Relaxed structures: BaSrNb2O6

Hydrostatic pressure was applied to BaSrNb2O6. The atoms and the lattice relaxed at each pressure.

BaSrNb2O6 (Fm-3m), relaxed in LDA (GPAW):
{"group": "Fm-3m", "cell": {"a": 8.009}, "sites": [["Ba", "4b", 0, 0, 0.5], ["Nb", "8c", 0.25, 0.25, 0.25], ["O", "24d", 0, 0.25, 0.25], ["Sr", "4a", 0, 0, 0]]}

BaSrNb2O6 (Fm-3m), relaxed in r2SCAN+rVV10 (our DFT code):
{"group": "Fm-3m", "cell": {"a": 8.117}, "sites": [["Ba", "4b", 0, 0, 0.5], ["Nb", "8c", 0.25, 0.25, 0.25], ["O", "24d", 0, 0.25, 0.25], ["Sr", "4a", 0, 0, 0]]}

BaSrNb2O6 (Fm-3m), relaxed in HISS (our DFT code):
{"group": "Fm-3m", "cell": {"a": 8.08}, "sites": [["Ba", "4b", 0, 0, 0.5], ["Nb", "8c", 0.25, 0.25, 0.25], ["O", "24d", 0, 0.25, 0.25], ["Sr", "4a", 0, 0, 0]]}

BaSrNb2O6 (Fm-3m), relaxed in AM05 (SIESTA):
{"group": "Fm-3m", "cell": {"a": 8.119}, "sites": [["Ba", "4b", 0, 0, 0.5], ["Nb", "8c", 0.25, 0.25, 0.25], ["O", "24d", 0, 0.25, 0.25], ["Sr", "4a", 0, 0, 0]]}

BaSrNb2O6 (Fm-3m), at 2.5 GPa, relaxed in r2SCAN (our DFT code):
{"group": "Fm-3m", "cell": {"a": 8.104}, "sites": [["Ba", "4b", 0, 0, 0.5], ["Nb", "8c", 0.25, 0.25, 0.25], ["O", "24d", 0, 0.25, 0.25], ["Sr", "4a", 0, 0, 0]]}

BaSrNb2O6 (Fm-3m), at 2.5 GPa, relaxed in PBEsol (our DFT code):
{"group": "Fm-3m", "cell": {"a": 8.058}, "sites": [["Ba", "4b", 0, 0, 0.5], ["Nb", "8c", 0.25, 0.25, 0.25], ["O", "24d", 0, 0.25, 0.25], ["Sr", "4a", 0, 0, 0]]}

BaSrNb2O6 (Fm-3m), at 2.5 GPa, relaxed in TM (VASP):
{"group": "Fm-3m", "cell": {"a": 8.108}, "sites": [["Ba", "4b", 0, 0, 0.5], ["Nb", "8c", 0.25, 0.25, 0.25], ["O", "24d", 0, 0.25, 0.25], ["Sr", "4a", 0, 0, 0]]}

BaSrNb2O6 (Fm-3m), at 2.5 GPa, relaxed in r2SCAN+rVV10 (our DFT code):
{"group": "Fm-3m", "cell": {"a": 8.083}, "sites": [["Ba", "4b", 0, 0, 0.5], ["Nb", "8c", 0.25, 0.25, 0.25], ["O", "24d", 0, 0.25, 0.25], ["Sr", "4a", 0, 0, 0]]}

BaSrNb2O6 (Fm-3m), at 2.5 GPa, relaxed in HSE06 (our DFT code):
{"group": "Fm-3m", "cell": {"a": 8.069}, "sites": [["Ba", "4b", 0, 0, 0.5], ["Nb", "8c", 0.25, 0.25, 0.25], ["O", "24d", 0, 0.25, 0.25], ["Sr", "4a", 0, 0, 0]]}

BaSrNb2O6 (Fm-3m), at 5 GPa, relaxed in r2SCAN (our DFT code):
{"group": "Fm-3m", "cell": {"a": 8.071}, "sites": [["Ba", "4b", 0, 0, 0.5], ["Nb", "8c", 0.25, 0.25, 0.25], ["O", "24d", 0, 0.25, 0.25], ["Sr", "4a", 0, 0, 0]]}

BaSrNb2O6 (Fm-3m), at 5 GPa, relaxed in PBEsol (our DFT code):
{"group": "Fm-3m", "cell": {"a": 8.025}, "sites": [["Ba", "4b", 0, 0, 0.5], ["Nb", "8c", 0.25, 0.25, 0.25], ["O", "24d", 0, 0.25, 0.25], ["Sr", "4a", 0, 0, 0]]}

BaSrNb2O6 (Fm-3m), at 5 GPa, relaxed in TM (VASP):
{"group": "Fm-3m", "cell": {"a": 8.074}, "sites": [["Ba", "4b", 0, 0, 0.5], ["Nb", "8c", 0.25, 0.25, 0.25], ["O", "24d", 0, 0.25, 0.25], ["Sr", "4a", 0, 0, 0]]}

BaSrNb2O6 (Fm-3m), at 5 GPa, relaxed in r2SCAN+rVV10 (our DFT code):
{"group": "Fm-3m", "cell": {"a": 8.05}, "sites": [["Ba", "4b", 0, 0, 0.5], ["Nb", "8c", 0.25, 0.25, 0.25], ["O", "24d", 0, 0.25, 0.25], ["Sr", "4a", 0, 0, 0]]}

BaSrNb2O6 (Fm-3m), at 5 GPa, relaxed in HSE06 (our DFT code):
{"group": "Fm-3m", "cell": {"a": 8.037}, "sites": [["Ba", "4b", 0, 0, 0.5], ["Nb", "8c", 0.25, 0.25, 0.25], ["O", "24d", 0, 0.25, 0.25], ["Sr", "4a", 0, 0, 0]]}

BaSrNb2O6 (Fm-3m), at 7.5 GPa, relaxed in r2SCAN (our DFT code):
{"group": "Fm-3m", "cell": {"a": 8.039}, "sites": [["Ba", "4b", 0, 0, 0.5], ["Nb", "8c", 0.25, 0.25, 0.25], ["O", "24d", 0, 0.25, 0.25], ["Sr", "4a", 0, 0, 0]]}

BaSrNb2O6 (Fm-3m), at 7.5 GPa, relaxed in PBEsol (our DFT code):
{"group": "Fm-3m", "cell": {"a": 7.994}, "sites": [["Ba", "4b", 0, 0, 0.5], ["Nb", "8c", 0.25, 0.25, 0.25], ["O", "24d", 0, 0.25, 0.25], ["Sr", "4a", 0, 0, 0]]}

BaSrNb2O6 (Fm-3m), at 7.5 GPa, relaxed in TM (VASP):
{"group": "Fm-3m", "cell": {"a": 8.042}, "sites": [["Ba", "4b", 0, 0, 0.5], ["Nb", "8c", 0.25, 0.25, 0.25], ["O", "24d", 0, 0.25, 0.25], ["Sr", "4a", 0, 0, 0]]}

BaSrNb2O6 (Fm-3m), at 7.5 GPa, relaxed in r2SCAN+rVV10 (our DFT code):
{"group": "Fm-3m", "cell": {"a": 8.02}, "sites": [["Ba", "4b", 0, 0, 0.5], ["Nb", "8c", 0.25, 0.25, 0.25], ["O", "24d", 0, 0.25, 0.25], ["Sr", "4a", 0, 0, 0]]}

BaSrNb2O6 (Fm-3m), at 7.5 GPa, relaxed in HSE06 (our DFT code):
{"group": "Fm-3m", "cell": {"a": 8.006}, "sites": [["Ba", "4b", 0, 0, 0.5], ["Nb", "8c", 0.25, 0.25, 0.25], ["O", "24d", 0, 0.25, 0.25], ["Sr", "4a", 0, 0, 0]]}

BaSrNb2O6 (Fm-3m), at 10 GPa, relaxed in r2SCAN (our DFT code):
{"group": "Fm-3m", "cell": {"a": 8.01}, "sites": [["Ba", "4b", 0, 0, 0.5], ["Nb", "8c", 0.25, 0.25, 0.25], ["O", "24d", 0, 0.25, 0.25], ["Sr", "4a", 0, 0, 0]]}

BaSrNb2O6 (Fm-3m), at 10 GPa, relaxed in PBEsol (our DFT code):
{"group": "Fm-3m", "cell": {"a": 7.965}, "sites": [["Ba", "4b", 0, 0, 0.5], ["Nb", "8c", 0.25, 0.25, 0.25], ["O", "24d", 0, 0.25, 0.25], ["Sr", "4a", 0, 0, 0]]}

BaSrNb2O6 (Fm-3m), at 10 GPa, relaxed in LDA (GPAW):
{"group": "Fm-3m", "cell": {"a": 7.89}, "sites": [["Ba", "4b", 0, 0, 0.5], ["Nb", "8c", 0.25, 0.25, 0.25], ["O", "24d", 0, 0.25, 0.25], ["Sr", "4a", 0, 0, 0]]}

BaSrNb2O6 (Fm-3m), at 10 GPa, relaxed in TM (VASP):
{"group": "Fm-3m", "cell": {"a": 8.011}, "sites": [["Ba", "4b", 0, 0, 0.5], ["Nb", "8c", 0.25, 0.25, 0.25], ["O", "24d", 0, 0.25, 0.25], ["Sr", "4a", 0, 0, 0]]}

BaSrNb2O6 (Fm-3m), at 10 GPa, relaxed in r2SCAN+rVV10 (our DFT code):
{"group": "Fm-3m", "cell": {"a": 7.991}, "sites": [["Ba", "4b", 0, 0, 0.5], ["Nb", "8c", 0.25, 0.25, 0.25], ["O", "24d", 0, 0.25, 0.25], ["Sr", "4a", 0, 0, 0]]}

BaSrNb2O6 (Fm-3m), at 10 GPa, relaxed in HSE06 (our DFT code):
{"group": "Fm-3m", "cell": {"a": 7.977}, "sites": [["Ba", "4b", 0, 0, 0.5], ["Nb", "8c", 0.25, 0.25, 0.25], ["O", "24d", 0, 0.25, 0.25], ["Sr", "4a", 0, 0, 0]]}

BaSrNb2O6 (Fm-3m), at 10 GPa, relaxed in HISS (our DFT code):
{"group": "Fm-3m", "cell": {"a": 7.961}, "sites": [["Ba", "4b", 0, 0, 0.5], ["Nb", "8c", 0.25, 0.25, 0.25], ["O", "24d", 0, 0.25, 0.25], ["Sr", "4a", 0, 0, 0]]}

BaSrNb2O6 (Fm-3m), at 10 GPa, relaxed in AM05 (SIESTA):
{"group": "Fm-3m", "cell": {"a": 7.987}, "sites": [["Ba", "4b", 0, 0, 0.5], ["Nb", "8c", 0.25, 0.25, 0.25], ["O", "24d", 0, 0.25, 0.25], ["Sr", "4a", 0, 0, 0]]}
